Relaxed structures: CaYAuGe

In CaYAuGe, one Ge atom in 8 was replaced by Al, Si or Ga. All runs used one cell of 32 atoms, in which the atoms and the lattice relaxed.

CaYAuGe (F-43m), relaxed in PBEsol:
{"group": "F-43m", "cell": {"a": 7.108}, "sites": [["Au", "4d", 0.25, 0.25, 0.75], ["Ca", "4a", 0, 0, 0], ["Ge", "4c", 0.25, 0.25, 0.25], ["Y", "4b", 0, 0, 0.5]]}

CaYAuGe (F-43m), relaxed in r2SCAN+SOC:
{"group": "F-43m", "cell": {"a": 7.174}, "sites": [["Au", "4d", 0.25, 0.25, 0.75], ["Ca", "4a", 0, 0, 0], ["Ge", "4c", 0.25, 0.25, 0.25], ["Y", "4b", 0, 0, 0.5]]}

CaYAuGe (F-43m), relaxed in HISS:
{"group": "F-43m", "cell": {"a": 7.203}, "sites": [["Au", "4d", 0.25, 0.25, 0.75], ["Ca", "4a", 0, 0, 0], ["Ge", "4c", 0.25, 0.25, 0.25], ["Y", "4b", 0, 0, 0.5]]}

CaYAuGe (F-43m), relaxed in HSE06:
{"group": "F-43m", "cell": {"a": 7.205}, "sites": [["Au", "4d", 0.25, 0.25, 0.75], ["Ca", "4a", 0, 0, 0], ["Ge", "4c", 0.25, 0.25, 0.25], ["Y", "4b", 0, 0, 0.5]]}

Al substituting for Ge in CaYAuGe (F-43m), 1 in 8, relaxed in r2SCAN:
{"group": "F-43m", "cell": {"a": 14.386}, "sites": [["Al", "4a", 0, 0, 0], ["Au", "4c", 0.25, 0.25, 0.25], ["Au", "4d", 0.25, 0.25, 0.75], ["Au", "24f", 0, 0, 0.2336], ["Ca", "16e", 0.1234, 0.1234, 0.6234], ["Ca", "16e", 0.1276, 0.1276, 0.1276], ["Ge", "4b", 0, 0, 0.5], ["Ge", "24g", 0.0003, 0.25, 0.25], ["Y", "16e", 0.1234, 0.1234, 0.3766], ["Y", "16e", 0.1277, 0.1277, 0.8723]]}

Al substituting for Ge in CaYAuGe (F-43m), 1 in 8, relaxed in PBEsol:
{"group": "F-43m", "cell": {"a": 14.236}, "sites": [["Al", "4a", 0, 0, 0], ["Au", "4c", 0.25, 0.25, 0.25], ["Au", "4d", 0.25, 0.25, 0.75], ["Au", "24f", 0, 0, 0.2364], ["Ca", "16e", 0.1236, 0.1236, 0.6236], ["Ca", "16e", 0.1273, 0.1273, 0.1273], ["Ge", "4b", 0, 0, 0.5], ["Ge", "24g", 0.0004, 0.25, 0.25], ["Y", "16e", 0.1237, 0.1237, 0.3763], ["Y", "16e", 0.1275, 0.1275, 0.8725]]}

Al substituting for Ge in CaYAuGe (F-43m), 1 in 8, relaxed in r2SCAN+SOC:
{"group": "F-43m", "cell": {"a": 14.365}, "sites": [["Al", "4a", 0, 0, 0], ["Au", "4c", 0.25, 0.25, 0.25], ["Au", "4d", 0.25, 0.25, 0.75], ["Au", "24f", 0, 0, 0.2332], ["Ca", "16e", 0.1235, 0.1235, 0.6235], ["Ca", "16e", 0.1276, 0.1276, 0.1276], ["Ge", "4b", 0, 0, 0.5], ["Ge", "24g", 0.0004, 0.25, 0.25], ["Y", "16e", 0.1234, 0.1234, 0.3766], ["Y", "16e", 0.1277, 0.1277, 0.8723]]}

Al substituting for Ge in CaYAuGe (F-43m), 1 in 8, relaxed in HISS:
{"group": "F-43m", "cell": {"a": 14.425}, "sites": [["Al", "4a", 0, 0, 0], ["Au", "4c", 0.25, 0.25, 0.25], ["Au", "4d", 0.25, 0.25, 0.75], ["Au", "24f", 0, 0, 0.2339], ["Ca", "16e", 0.1234, 0.1234, 0.6234], ["Ca", "16e", 0.1275, 0.1275, 0.1275], ["Ge", "4b", 0, 0, 0.5], ["Ge", "24g", 0.0002, 0.25, 0.25], ["Y", "16e", 0.1233, 0.1233, 0.3767], ["Y", "16e", 0.1276, 0.1276, 0.8724]]}

Al substituting for Ge in CaYAuGe (F-43m), 1 in 8, relaxed in HSE06:
{"group": "F-43m", "cell": {"a": 14.429}, "sites": [["Al", "4a", 0, 0, 0], ["Au", "4c", 0.25, 0.25, 0.25], ["Au", "4d", 0.25, 0.25, 0.75], ["Au", "24f", 0, 0, 0.2351], ["Ca", "16e", 0.1235, 0.1235, 0.6235], ["Ca", "16e", 0.1274, 0.1274, 0.1274], ["Ge", "4b", 0, 0, 0.5], ["Ge", "24g", 0.0003, 0.25, 0.25], ["Y", "16e", 0.1235, 0.1235, 0.3765], ["Y", "16e", 0.1274, 0.1274, 0.8726]]}

Si substituting for Ge in CaYAuGe (F-43m), 1 in 8, relaxed in r2SCAN:
{"group": "F-43m", "cell": {"a": 14.36}, "sites": [["Au", "4c", 0.25, 0.25, 0.25], ["Au", "4d", 0.25, 0.25, 0.75], ["Au", "24f", 0, 0, 0.2498], ["Ca", "16e", 0.1248, 0.1248, 0.1248], ["Ca", "16e", 0.1252, 0.1252, 0.6252], ["Ge", "4b", 0, 0, 0.5], ["Ge", "24g", 0, 0.25, 0.25], ["Si", "4a", 0, 0, 0], ["Y", "16e", 0.1244, 0.1244, 0.8756], ["Y", "16e", 0.125, 0.125, 0.375]]}

Si substituting for Ge in CaYAuGe (F-43m), 1 in 8, relaxed in PBEsol:
{"group": "F-43m", "cell": {"a": 14.208}, "sites": [["Au", "4c", 0.25, 0.25, 0.25], ["Au", "4d", 0.25, 0.25, 0.75], ["Au", "24f", 0, 0, 0.2501], ["Ca", "16e", 0.1247, 0.1247, 0.1247], ["Ca", "16e", 0.1252, 0.1252, 0.6252], ["Ge", "4b", 0, 0, 0.5], ["Ge", "24g", 0, 0.25, 0.25], ["Si", "4a", 0, 0, 0], ["Y", "16e", 0.1243, 0.1243, 0.8757], ["Y", "16e", 0.125, 0.125, 0.375]]}

Si substituting for Ge in CaYAuGe (F-43m), 1 in 8, relaxed in r2SCAN+SOC:
{"group": "F-43m", "cell": {"a": 14.339}, "sites": [["Au", "4c", 0.25, 0.25, 0.25], ["Au", "4d", 0.25, 0.25, 0.75], ["Au", "24f", 0, 0, 0.2498], ["Ca", "16e", 0.1248, 0.1248, 0.1248], ["Ca", "16e", 0.1252, 0.1252, 0.6252], ["Ge", "4b", 0, 0, 0.5], ["Ge", "24g", 0, 0.25, 0.25], ["Si", "4a", 0, 0, 0], ["Y", "16e", 0.1244, 0.1244, 0.8756], ["Y", "16e", 0.125, 0.125, 0.375]]}

Si substituting for Ge in CaYAuGe (F-43m), 1 in 8, relaxed in HISS:
{"group": "F-43m", "cell": {"a": 14.396}, "sites": [["Au", "4c", 0.25, 0.25, 0.25], ["Au", "4d", 0.25, 0.25, 0.75], ["Au", "24f", 0, 0, 0.2501], ["Ca", "16e", 0.1247, 0.1247, 0.1247], ["Ca", "16e", 0.1252, 0.1252, 0.6252], ["Ge", "4b", 0, 0, 0.5], ["Ge", "24g", 0, 0.25, 0.25], ["Si", "4a", 0, 0, 0], ["Y", "16e", 0.1243, 0.1243, 0.8757], ["Y", "16e", 0.125, 0.125, 0.375]]}

Si substituting for Ge in CaYAuGe (F-43m), 1 in 8, relaxed in HSE06:
{"group": "F-43m", "cell": {"a": 14.401}, "sites": [["Au", "4c", 0.25, 0.25, 0.25], ["Au", "4d", 0.25, 0.25, 0.75], ["Au", "24f", 0, 0, 0.2503], ["Ca", "16e", 0.1246, 0.1246, 0.1246], ["Ca", "16e", 0.1252, 0.1252, 0.6252], ["Ge", "4b", 0, 0, 0.5], ["Ge", "24g", 0, 0.25, 0.25], ["Si", "4a", 0, 0, 0], ["Y", "16e", 0.1242, 0.1242, 0.8758], ["Y", "16e", 0.125, 0.125, 0.375]]}

Ga substituting for Ge in CaYAuGe (F-43m), 1 in 8, relaxed in r2SCAN:
{"group": "F-43m", "cell": {"a": 14.37}, "sites": [["Au", "4c", 0.25, 0.25, 0.25], ["Au", "4d", 0.25, 0.25, 0.75], ["Au", "24f", 0, 0, 0.2407], ["Ca", "16e", 0.1241, 0.1241, 0.6241], ["Ca", "16e", 0.1262, 0.1262, 0.1262], ["Ga", "4a", 0, 0, 0], ["Ge", "4b", 0, 0, 0.5], ["Ge", "24g", 0.0001, 0.25, 0.25], ["Y", "16e", 0.1241, 0.1241, 0.3759], ["Y", "16e", 0.1262, 0.1262, 0.8738]]}

Ga substituting for Ge in CaYAuGe (F-43m), 1 in 8, relaxed in PBEsol:
{"group": "F-43m", "cell": {"a": 14.22}, "sites": [["Au", "4c", 0.25, 0.25, 0.25], ["Au", "4d", 0.25, 0.25, 0.75], ["Au", "24f", 0, 0, 0.2425], ["Ca", "16e", 0.1243, 0.1243, 0.6243], ["Ca", "16e", 0.126, 0.126, 0.126], ["Ga", "4a", 0, 0, 0], ["Ge", "4b", 0, 0, 0.5], ["Ge", "24g", 0.0002, 0.25, 0.25], ["Y", "16e", 0.1243, 0.1243, 0.3757], ["Y", "16e", 0.1261, 0.1261, 0.8739]]}

Ga substituting for Ge in CaYAuGe (F-43m), 1 in 8, relaxed in r2SCAN+SOC:
{"group": "F-43m", "cell": {"a": 14.348}, "sites": [["Au", "4c", 0.25, 0.25, 0.25], ["Au", "4d", 0.25, 0.25, 0.75], ["Au", "24f", 0, 0, 0.2405], ["Ca", "16e", 0.1242, 0.1242, 0.6242], ["Ca", "16e", 0.1262, 0.1262, 0.1262], ["Ga", "4a", 0, 0, 0], ["Ge", "4b", 0, 0, 0.5], ["Ge", "24g", 0.0002, 0.25, 0.25], ["Y", "16e", 0.1241, 0.1241, 0.3759], ["Y", "16e", 0.1262, 0.1262, 0.8738]]}

Ga substituting for Ge in CaYAuGe (F-43m), 1 in 8, relaxed in HISS:
{"group": "F-43m", "cell": {"a": 14.412}, "sites": [["Au", "4c", 0.25, 0.25, 0.25], ["Au", "4d", 0.25, 0.25, 0.75], ["Au", "24f", 0, 0, 0.24], ["Ca", "16e", 0.124, 0.124, 0.624], ["Ca", "16e", 0.1263, 0.1263, 0.1263], ["Ga", "4a", 0, 0, 0], ["Ge", "4b", 0, 0, 0.5], ["Ge", "24g", 0.0001, 0.25, 0.25], ["Y", "16e", 0.1239, 0.1239, 0.3761], ["Y", "16e", 0.1263, 0.1263, 0.8737]]}

Ga substituting for Ge in CaYAuGe (F-43m), 1 in 8, relaxed in HSE06:
{"group": "F-43m", "cell": {"a": 14.416}, "sites": [["Au", "4c", 0.25, 0.25, 0.25], ["Au", "4d", 0.25, 0.25, 0.75], ["Au", "24f", 0, 0, 0.2407], ["Ca", "16e", 0.1241, 0.1241, 0.6241], ["Ca", "16e", 0.1262, 0.1262, 0.1262], ["Ga", "4a", 0, 0, 0], ["Ge", "4b", 0, 0, 0.5], ["Ge", "24g", 0.0001, 0.25, 0.25], ["Y", "16e", 0.1241, 0.1241, 0.3759], ["Y", "16e", 0.1262, 0.1262, 0.8738]]}
